Crystal record: Sr5Sb2PO12 (P-1)

This crystal was derived from Sr5Sb3O12 (P-1; itself made from Sr5Bi3O12 by substitution) by replacing 33.3% of the Sb by P in an ordered pattern.

How was it computed?
The geometry is from PBE (VASP, 520 eV cutoff) under symmetry constraints. Values from the machine-learned potential SevenNet-0 follow a separate relaxation.

Computing times, on virtual CPUs of a shared server
Method | k-points | One run
PBE (VASP) | 5×5×4 | 2.7 min on 6 CPUs
TPSS (VASP) | 5×5×4 | 5.5 min on 8 CPUs
SevenNet-0 | n/a | 1.1 s on 1 CPU
One run is the wall time to compute the 20-atom cell from scratch, at fixed geometry with those k-points, plus any analysis of its bands, orbitals and charges, which differs between methods.

A machine-learned potential finds that this structure, once disturbed, distorts and gains at least 173 meV per atom. The density of states is a broadened average over interpolated bands, and can be 20% or more from the value at the Fermi level itself. The formation energy's elemental references include orthorhombic P.

Where are the atoms?
data_Sr5Sb2PO12
_symmetry_space_group_name_H-M 'P-1'
_symmetry_Int_Tables_number 2
_cell_length_a 5.784
_cell_length_b 5.81
_cell_length_c 8.405
_cell_angle_alpha 89.93
_cell_angle_beta 89.64
_cell_angle_gamma 89.72
loop_
_atom_site_label
_atom_site_fract_x
_atom_site_fract_y
_atom_site_fract_z
O1 0.0154 0.0655 0.2697
O2 0.2876 0.2652 0.5348
O3 0.6483 0.7937 0.0336
O4 0.2647 0.7075 0.4627
O5 0.2013 0.6447 0.0245
O6 0.5125 0.4335 0.2956
Sr1 0 0 0
Sr2 0.5192 0.0026 0.7323
Sr3 0.0256 0.5007 0.7361
P1 0.5 0.5 0.5
Sb1 0.5 0.5 0
Sb2 0 0 0.5

What does the calculation predict?
Formation energy (eV/atom): PBE gives −2.170, SevenNet-0 gives −2.218
Volume per atom (Å³): PBE gives 14.12, SevenNet-0 gives 13.82
Bulk modulus (GPa): SevenNet-0 gives 108
Density of states within 0.4 eV of E_F (states/eV per atom): PBE gives 0.09

It has no band gap in PBE, and the states at the Fermi level are mainly O p and Sb s.

What is known of its stability?
At 0 K, SevenNet-0 finds it unstable, with imaginary vibration at the zone centre (down to 284i cm⁻¹).